Relaxed structures: ZrPtS2Se2

In a sheet of ZrPtS2Se2, every Pt atom was replaced by Sn, Hf or W. Each began in the structure of ZrPtS2Se2, and the atoms and the in-plane lattice relaxed within its symmetry.

A sheet of ZrPtS2Se2, relaxed in PBE (VASP):
6
Lattice="3.6922 0 0 0 6.114 0 0 0 16.1558" pbc="T T F"
S 1.846 0.89 6.491
Se 0 4.16 6.601
Pt 0 0.172 7.984
Zr 1.846 2.744 8.1
Se 1.846 5.277 9.364
S 0 2.043 9.654

A sheet of ZrPtS2Se2, relaxed in optB88-vdW (SIESTA):
6
Lattice="3.6935 0 0 0 6.0991 0 0 0 16.1558" pbc="T T F"
S 1.847 0.897 6.465
Se 0 4.123 6.555
Pt 0 0.166 7.987
Zr 1.847 2.753 8.092
Se 1.847 5.247 9.432
S 0 2.062 9.664

A sheet of ZrSnS2Se2, relaxed in PBE (VASP):
6
Lattice="3.7338 0 0 0 6.6401 0 0 0 16.205" pbc="T T F"
Se 0 4.354 6.441
S 1.867 1.146 6.618
Sn 0 6.579 7.956
Zr 1.867 3.26 8.169
S 0 2.296 9.539
Se 1.867 5.604 9.649

A sheet of ZrSnS2Se2, relaxed in optB88-vdW (SIESTA):
6
Lattice="3.7459 0 0 0 6.6591 0 0 0 16.205" pbc="T T F"
Se 0 4.322 6.429
S 1.873 1.207 6.58
Sn 0 6.574 7.903
Zr 1.873 3.251 8.219
S 0 2.326 9.591
Se 1.873 5.626 9.649

A sheet of ZrHfS2Se2, relaxed in PBE (VASP):
6
Lattice="3.7234 0 0 0 6.4423 0 0 0 16.218" pbc="T T F"
Se 0 4.318 6.455
S 1.862 1.04 6.655
Hf 0 0.036 8.056
Zr 1.862 3.2 8.081
S 0 2.139 9.486
Se 1.862 5.372 9.676

A sheet of ZrHfS2Se2, relaxed in optB88-vdW (SIESTA):
6
Lattice="3.7262 0 0 0 6.4451 0 0 0 16.218" pbc="T T F"
Se 0 4.316 6.452
S 1.863 1.041 6.648
Hf 0 0.04 8.052
Zr 1.863 3.203 8.085
S 0 2.137 9.494
Se 1.863 5.375 9.677

A sheet of ZrWS2Se2, unstable to distortion according to a learned potential, relaxed in PBE (VASP):
6
Lattice="3.4864 0 0 0 6.0499 0 0 0 16.1855" pbc="T T F"
Se 0 4.126 6.357
S 1.743 0.928 6.569
W 0 0.024 8.044
Zr 1.743 2.968 8.065
S 0 1.954 9.579
Se 1.743 5.125 9.7

A sheet of ZrWS2Se2, unstable to distortion according to a learned potential, relaxed in optB88-vdW (SIESTA):
6
Lattice="3.5172 0 0 0 6.0853 0 0 0 16.1855" pbc="T T F"
Se 0 4.129 6.354
S 1.759 0.93 6.567
W 0 0.051 8.045
Zr 1.759 2.991 8.06
S 0 1.973 9.577
Se 1.759 5.139 9.712

A sheet of ZrHfS2Se2, held on the lattice of ZrPtS2Se2, relaxed in PBE (VASP):
6
Lattice="3.6936 0 0 0 6.1132 0 0 0 16.1558" pbc="T T F"
Se 0 4.072 6.364
S 1.847 0.962 6.577
Hf 0 0.031 8.022
Zr 1.847 3.044 8.042
S 0 2.057 9.495
Se 1.847 5.118 9.694

A sheet of ZrHfS2Se2, held on the lattice of ZrPtS2Se2, relaxed in optB88-vdW (SIESTA):
6
Lattice="3.6949 0 0 0 6.0984 0 0 0 16.1558" pbc="T T F"
Se 0 4.058 6.357
S 1.847 0.957 6.57
Hf 0 0.036 8.022
Zr 1.847 3.038 8.042
S 0 2.051 9.503
Se 1.847 5.107 9.701
